Computed properties of Zr2TiS4Se2 (P3m1)

Zr2TiS4Se2 was built from Hf2TiS4Se2 (P3m1; itself made from HfS2 by substitution) by replacing Hf by Zr.

How was it computed?
The geometry is from HSE06+D3 (VASP, 450 eV cutoff) under symmetry constraints. Values from r2SCAN+D3(BJ) (VASP) follow a separate relaxation.

Computing times, on virtual CPUs of a shared Intel Xeon server
Method | k-points | One run
HSE06+D3 (VASP) | 4×4×1 | 5.3 min on 4 CPUs
r2SCAN+D3(BJ) (VASP) | 8×8×2 | 3.5 min on 1 CPU
r2SCANh (VASP) | 5×5×1 | 2.3 min on 6 CPUs
One run is the wall time to compute the 9-atom cell from scratch, at fixed geometry with those k-points, plus any analysis of its bands, orbitals and charges, which differs between methods. Semilocal runs correct the energies, forces and stresses of HSE06+D3 (VASP) for a coarse k-mesh, and a single run's time leaves them out.

The formation energy's elemental references include the S8 molecule. HSE06+D3 (VASP): In tests on layered crystals, this functional mostly had a layer's own lattice within 1%, but put the layers 2 to 3% too far apart. The HSE06+D3 k-mesh is coarse, which can put its gap about 0.05 eV off.

Where are the atoms?
The crystal is trigonal (P3m1). Its primitive cell in JSON:
{"lattice_angstrom": [[3.6185, 0.0, 0.0], [-1.8093, 3.1338, 0.0], [0.0, 0.0, 18.1801]], "species": ["S", "S", "S", "S", "Ti", "Se", "Se", "Zr", "Zr"], "fractional": [[0.6667, 0.3333, 0.245], [0.3333, 0.6667, 0.0736], [0.6667, 0.3333, 0.5874], [0.6667, 0.3333, 0.93], [0.0, 0.0, 0.0018], [0.3333, 0.6667, 0.4148], [0.3333, 0.6667, 0.7572], [0.0, 0.0, 0.3238], [0.0, 0.0, 0.6663]]}

What is known of its stability?
At 0 K, the machine-learned potential PET-MAD-S 1.6+D3(BJ) finds it unstable, with imaginary vibration in a supercell of 36 atoms (down to 93i cm⁻¹).

What does the calculation predict?
Band gap (eV): HSE06+D3 gives 0.78, r2SCAN+D3(BJ) gives 0.29
Formation energy (eV/atom): r2SCAN+D3(BJ) gives −1.636
Volume per atom (Å³): HSE06+D3 gives 22.91, r2SCAN+D3(BJ) gives 22.39

In HSE06+D3 the valence edge is mainly Se p and S p; the conduction edge is mainly Ti d. LDA in the program GPAW disagrees on the volume per atom, giving 20.45 Å³. Rev-vdW-DF2 in the program VASP disagrees on the band gap, giving 0.02 eV.